Relaxed structures: CuRh2Se4

In CuRh2Se4, one Se atom in 16 was replaced by As, I or Bi. All runs used one cell of 28 atoms, in which the atoms and the lattice relaxed.

As substituting for Se in CuRh2Se4 (I41/amd), 1 in 16, relaxed in r2SCAN:
28
Lattice="5.0995 0 5.0995 5.1887 0.0966 -5.1887 0.0968 10.2721 -0.0968" pbc="T T T"
Se 6.397 4.083 -3.999
Se 4.005 6.432 -4.005
Rh 3.918 3.949 -3.918
Se 3.843 1.467 -3.843
Rh 6.518 6.59 -3.823
Cu 7.761 2.632 -2.661
Cu 2.59 7.714 -2.59
Rh 6.609 8.891 -1.509
Rh 3.934 1.313 -1.374
Se 1.442 1.432 -1.442
Se 3.786 3.789 -1.442
As 6.488 6.464 -1.388
Rh 8.923 6.59 -1.418
Se 4.1 9.096 -1.354
Se 6.396 1.212 -1.296
Rh 1.304 3.918 -1.304
Se 9.099 4.083 -1.297
Se 1.207 6.37 -1.207
Cu 0.049 0.06 -0.049
Cu 5.147 5.14 -0.047
Se 6.453 9.096 1
Se 3.989 1.223 1.111
Rh 3.968 9.023 1.132
Rh 6.474 1.313 1.166
Se 1.508 8.946 1.219
Se 6.541 3.789 1.314
Se 3.807 6.561 1.293
Se 3.881 8.946 3.592

As substituting for Se in CuRh2Se4 (I41/amd), 1 in 16, relaxed in PBEsol:
28
Lattice="5.0343 0 5.0343 5.1669 0.1298 -5.1669 0.1301 10.1857 -0.1301" pbc="T T T"
Se 6.369 4.099 -3.996
Se 4.004 6.408 -4.004
Rh 3.914 3.946 -3.914
Se 3.836 1.488 -3.836
Rh 6.504 6.591 -3.816
Cu 7.71 2.634 -2.676
Cu 2.583 7.651 -2.583
Rh 6.609 8.811 -1.575
Se 3.76 3.765 -1.462
Rh 8.851 6.591 -1.47
Rh 3.915 1.31 -1.39
Se 1.448 1.434 -1.448
As 6.432 6.407 -1.398
Se 4.116 9.029 -1.401
Se 6.361 1.196 -1.327
Rh 1.301 3.892 -1.301
Se 9.031 4.099 -1.335
Se 1.194 6.33 -1.194
Cu 0.064 0.081 -0.064
Cu 5.099 5.094 -0.065
Se 6.435 9.029 0.918
Se 3.962 1.228 1.073
Rh 6.424 1.31 1.119
Rh 3.973 8.966 1.062
Se 3.792 6.529 1.242
Se 1.538 8.887 1.155
Se 6.496 3.765 1.274
Se 3.879 8.887 3.496

I substituting for Se in CuRh2Se4 (I41/amd), 1 in 16, relaxed in r2SCAN:
28
Lattice="5.1784 0 5.1784 5.1894 0.0065 -5.1894 0.0065 10.3798 -0.0065" pbc="T T T"
Cu 5.183 0.019 -5.183
Se 4.026 6.388 -4.026
Rh 3.91 3.891 -3.91
Se 3.792 1.407 -3.792
Cu 2.637 7.813 -2.637
Se 1.383 1.384 -1.383
Se 3.771 3.766 -1.416
Rh 3.862 1.299 -1.29
Rh 1.301 3.861 -1.301
I 6.5 6.514 -1.322
Rh 6.502 9.192 -1.323
Se 6.377 1.237 -1.198
Se 1.241 6.387 -1.241
Se 4.001 9.206 -1.219
Cu 4.995 4.976 0.183
Se 3.978 1.217 1.201
Se 1.204 4.001 1.177
Rh 1.328 6.504 1.195
Se 6.397 9.206 1.178
Rh 6.469 1.299 1.316
Rh 3.903 9.117 1.276
Se 6.594 3.766 1.407
Se 3.798 6.613 1.38
Se 1.408 9.009 1.365
Cu 2.596 2.612 2.583
Se 3.814 9.009 3.77
Rh 3.983 6.504 3.85
Se 4.001 4.001 3.974

I substituting for Se in CuRh2Se4 (I41/amd), 1 in 16, relaxed in PBEsol:
28
Lattice="5.134 0 5.134 5.1436 -0.0006 -5.1436 -0.0006 10.2926 0.0006" pbc="T T T"
Cu 5.135 0.012 -5.135
Se 3.984 6.325 -3.984
Rh 3.872 3.852 -3.872
Se 3.758 1.389 -3.758
Cu 2.61 7.736 -2.61
Se 1.372 1.372 -1.372
Se 3.734 3.729 -1.403
Rh 3.831 1.281 -1.282
Rh 1.285 3.828 -1.285
I 6.442 6.462 -1.308
Rh 6.439 9.106 -1.305
Se 6.32 1.224 -1.186
Se 1.224 6.326 -1.224
Se 3.96 9.122 -1.2
Cu 4.959 4.946 0.175
Se 3.946 1.204 1.188
Se 1.19 3.971 1.17
Rh 1.308 6.451 1.196
Se 6.334 9.122 1.174
Rh 6.416 1.281 1.303
Rh 3.862 9.037 1.272
Se 6.537 3.729 1.4
Se 3.757 6.56 1.377
Se 1.39 8.932 1.362
Cu 2.574 2.592 2.56
Se 3.772 8.932 3.744
Rh 3.938 6.451 3.826
Se 3.964 3.971 3.944

Bi substituting for Se in CuRh2Se4 (I41/amd), 1 in 16, relaxed in r2SCAN:
28
Lattice="5.1267 0 5.1267 5.2286 0.1184 -5.2286 0.1185 10.3309 -0.1185" pbc="T T T"
Se 4.067 6.485 -4.067
Rh 3.956 3.989 -3.956
Se 6.439 4.144 -4.042
Rh 6.595 6.691 -4.008
Se 3.873 1.494 -3.873
Cu 2.651 7.789 -2.651
Rh 6.706 9.087 -1.58
Se 1.455 1.437 -1.455
Se 3.785 3.777 -1.473
Rh 9.134 6.691 -1.468
Rh 3.955 1.325 -1.391
Se 4.168 9.157 -1.395
Se 6.428 1.275 -1.301
Rh 1.327 3.944 -1.327
Se 9.168 4.144 -1.312
Se 1.281 6.398 -1.281
Bi 6.459 6.419 -1.332
Cu 0.056 0.081 -0.056
Cu 4.972 4.965 0.155
Se 6.521 9.157 0.959
Se 4.025 1.238 1.102
Rh 4.028 9.1 1.098
Rh 6.518 1.325 1.172
Se 1.552 9.023 1.191
Se 6.599 3.777 1.342
Se 3.818 6.629 1.309
Cu 2.594 2.56 2.532
Se 3.936 9.023 3.574

Bi substituting for Se in CuRh2Se4 (I41/amd), 1 in 16, relaxed in PBEsol (doubtful: this method may have relaxed the cell to another structure than the given one):
28
Lattice="5.0633 0 5.0633 5.1837 0.0817 -5.1837 0.0816 10.2971 -0.0816" pbc="T T T"
Se 6.362 4.074 -4.049
Se 3.979 6.368 -3.979
Rh 3.906 3.91 -3.906
Se 3.831 1.44 -3.831
Cu 2.665 7.813 -2.665
Rh 6.521 9.168 -1.458
Rh 3.917 1.296 -1.368
Se 1.433 1.415 -1.433
Se 3.773 3.742 -1.447
Se 1.38 6.346 -1.38
Bi 6.467 6.48 -1.404
Se 6.366 1.347 -1.303
Rh 1.336 3.905 -1.336
Se 9.112 4.074 -1.299
Se 4.048 9.125 -1.286
Cu 0.051 0.068 -0.051
Cu 4.945 5.025 0.118
Se 6.35 9.125 1.015
Se 3.956 1.192 1.108
Rh 6.431 1.296 1.146
Rh 1.237 6.484 1.066
Rh 3.88 9.028 1.183
Se 6.511 3.742 1.29
Se 1.418 8.941 1.267
Se 3.692 6.567 1.371
Cu 2.579 2.595 2.484
Se 3.797 8.941 3.646
Rh 3.997 6.484 3.826
